Tetragonal Au4Cu3 from first principles

The starting structure is a calculated one from the Alexandria database (agm003258692).

How was it computed?
The geometry is from r2SCAN (our DFT code, 500 eV cutoff) under symmetry constraints. Values from PBEsol (our DFT code) and the machine-learned potential PET-OMat-S follow a separate relaxation.

Computing times, on virtual CPUs of a shared AMD EPYC server
Method | k-points | One run
r2SCAN (our DFT code) | 12×12×12 | 2.1 min on 1 CPU
r2SCAN (VASP) | 12×12×12 | not given
PBEsol (our DFT code) | 12×12×12 | 74 s on 1 CPU
r2SCAN+SOC (our DFT code) | 12×12×12 | 89 s on 4 CPUs
HSE06 (our DFT code) | 11×11×11 | 50 s on 16 CPUs
PET-OMat-S | n/a | under 1 s on 1 CPU
One run is the wall time to compute the 7-atom cell from scratch, at fixed geometry with those k-points, plus any analysis of its bands, orbitals and charges, which differs between methods.

The density of states is a broadened average over interpolated bands, and can be 20% or more from the value at the Fermi level itself.

Where are the atoms?
data_Au4Cu3
_symmetry_space_group_name_H-M 'I4/mmm'
_symmetry_Int_Tables_number 139
_cell_length_a 2.948
_cell_length_b 2.948
_cell_length_c 24.108
_cell_angle_alpha 90
_cell_angle_beta 90
_cell_angle_gamma 90
loop_
_atom_site_label
_atom_site_fract_x
_atom_site_fract_y
_atom_site_fract_z
Cu1 0 0 0
Cu2 0 0 0.2774
Au1 0 0 0.1547
Au2 0 0 0.4313

What does the calculation predict?
Formation energy (eV/atom): r2SCAN gives −0.030, PBEsol gives −0.028, PET-OMat-S gives −0.038
Volume per atom (Å³): r2SCAN gives 14.96, PBEsol gives 14.59, PET-OMat-S gives 15.34
Bulk modulus (GPa): PBEsol gives 170, PET-OMat-S gives 135
Density of states at E_F (states/eV per atom): r2SCAN gives 0.28, PBEsol gives 0.30
Shear modulus (GPa): PBEsol gives 26, PET-OMat-S gives 21
Debye temperature from elasticity (K): PBEsol gives 178, PET-OMat-S gives 161
Highest phonon at Γ (cm⁻¹): PBEsol gives 218, PET-OMat-S gives 202

It has no band gap in r2SCAN. It has none in HSE06 either.

What is known of its stability?
At 0 K, PBEsol finds no imaginary vibration at the zone centre.